Computed properties of MoNbS3Se (Pmm2)

MoNbS3Se was built from MoReS3Se (Pmm2; itself made from MoS2 by substitution) by replacing Re by Nb.

The geometry is from PBE+D3(BJ) (GPAW, 550 eV cutoff) under symmetry constraints.

Computing times, on virtual CPUs of a shared server
Method | k-points | One run
PBE+D3(BJ) (GPAW) | 10×3×6 | 2.6 min on 8 CPUs
r2SCAN (VASP) | 10×3×6 | not given
One run is the wall time to compute the 12-atom cell from scratch, at fixed geometry with those k-points, plus any analysis of its bands, orbitals and charges, which differs between methods.

The density of states is a broadened average over interpolated bands, and can be 20% or more from the value at the Fermi level itself. The orbitals' densities at the program's own Fermi level add up to more than the PBE+D3(BJ) density of states. Two such values in three are over 10% too low, and some by half. The formation energy's elemental references include the S8 molecule.

Property | PBE+D3(BJ)
Formation energy (eV/atom) | −1.015
Volume per atom (Å³) | 18.55
Density of states within 0.4 eV of E_F (states/eV per atom) | 0.45

It has no band gap in PBE+D3(BJ), and the states at the Fermi level are mainly Mo d and Nb d.

The crystal is orthorhombic, Pmm2 (No. 25), with a = 3.262 Å, b = 12.070 Å, c = 5.654 Å. Its sites are S 2g (0, 0.3712, 0.837), 2h (1/2, 0.3732, 0.327), 2g (0, 0.1309, 0.165); Se 2h (1/2, 0.1383, 0.672); Mo 1a (0, 0, 0.844), 1b (0, 1/2, 0.164); Nb 1d (1/2, 1/2, 0.668), 1c (1/2, 0, 0.323).